Relaxed structures: Sc3AlN4

In Sc3AlN4, every Sc atom was replaced by Ga or In. Each began in the structure of Sc3AlN4, and the atoms and the lattice relaxed within its symmetry.

Sc3AlN4 (Cmmm), relaxed in PBE (VASP):
{"group": "Cmmm", "cell": {"a": 6.233, "b": 8.892, "c": 3.127}, "sites": [["Al", "2a", 0, 0, 0], ["N", "4h", 0.2362, 0, 0.5], ["N", "4i", 0, 0.2469, 0], ["Sc", "2b", 0, 0.5, 0], ["Sc", "4f", 0.25, 0.25, 0.5]]}

Ga3AlN4 (Cmmm), relaxed in PBE (VASP):
{"group": "Cmmm", "cell": {"a": 5.975, "b": 8.452, "c": 2.987}, "sites": [["Al", "2a", 0, 0, 0], ["Ga", "2b", 0, 0.5, 0], ["Ga", "4f", 0.25, 0.25, 0.5], ["N", "4h", 0.242, 0, 0.5], ["N", "4i", 0, 0.2459, 0]]}

Ga3AlN4 (Cmmm), relaxed in r2SCAN (VASP):
{"group": "Cmmm", "cell": {"a": 5.913, "b": 8.36, "c": 2.955}, "sites": [["Al", "2a", 0, 0, 0], ["Ga", "2b", 0, 0.5, 0], ["Ga", "4f", 0.25, 0.25, 0.5], ["N", "4h", 0.2427, 0, 0.5], ["N", "4i", 0, 0.2464, 0]]}

In3AlN4 (Cmmm), unstable to distortion according to a learned potential, relaxed in PBE (VASP):
{"group": "Cmmm", "cell": {"a": 6.465, "b": 9.151, "c": 3.235}, "sites": [["Al", "2a", 0, 0, 0], ["In", "2b", 0, 0.5, 0], ["In", "4f", 0.25, 0.25, 0.5], ["N", "4h", 0.2344, 0, 0.5], ["N", "4i", 0, 0.2294, 0]]}

In3AlN4 (Cmmm), unstable to distortion according to a learned potential, relaxed in r2SCAN (VASP):
{"group": "Cmmm", "cell": {"a": 6.415, "b": 9.058, "c": 3.202}, "sites": [["Al", "2a", 0, 0, 0], ["In", "2b", 0, 0.5, 0], ["In", "4f", 0.25, 0.25, 0.5], ["N", "4h", 0.2314, 0, 0.5], ["N", "4i", 0, 0.2343, 0]]}

In3AlN4 (Cmmm), unstable to distortion according to a learned potential, relaxed in LDA (CP2K):
{"group": "Cmmm", "cell": {"a": 6.369, "b": 9.006, "c": 3.182}, "sites": [["Al", "2a", 0, 0, 0], ["In", "2b", 0, 0.5, 0], ["In", "4f", 0.25, 0.25, 0.5], ["N", "4h", 0.2326, 0, 0.5], ["N", "4i", 0, 0.232, 0]]}

Ga3AlN4 (Cmmm), held on the lattice of Sc3AlN4, relaxed in PBE (VASP):
{"group": "Cmmm", "cell": {"a": 6.233, "b": 8.892, "c": 3.127}, "sites": [["Al", "2a", 0, 0, 0], ["Ga", "2b", 0, 0.5, 0], ["Ga", "4f", 0.25, 0.25, 0.5], ["N", "4h", 0.2477, 0.5, 0.5], ["N", "4i", 0, 0.2343, 0]]}

Ga3AlN4 (Cmmm), held on the lattice of Sc3AlN4, relaxed in r2SCAN (VASP):
{"group": "Cmmm", "cell": {"a": 6.216, "b": 8.851, "c": 3.117}, "sites": [["Al", "2a", 0, 0, 0], ["Ga", "2b", 0, 0.5, 0], ["Ga", "4f", 0.25, 0.25, 0.5], ["N", "4h", 0.25, 0.5, 0.5], ["N", "4i", 0, 0.2382, 0]]}
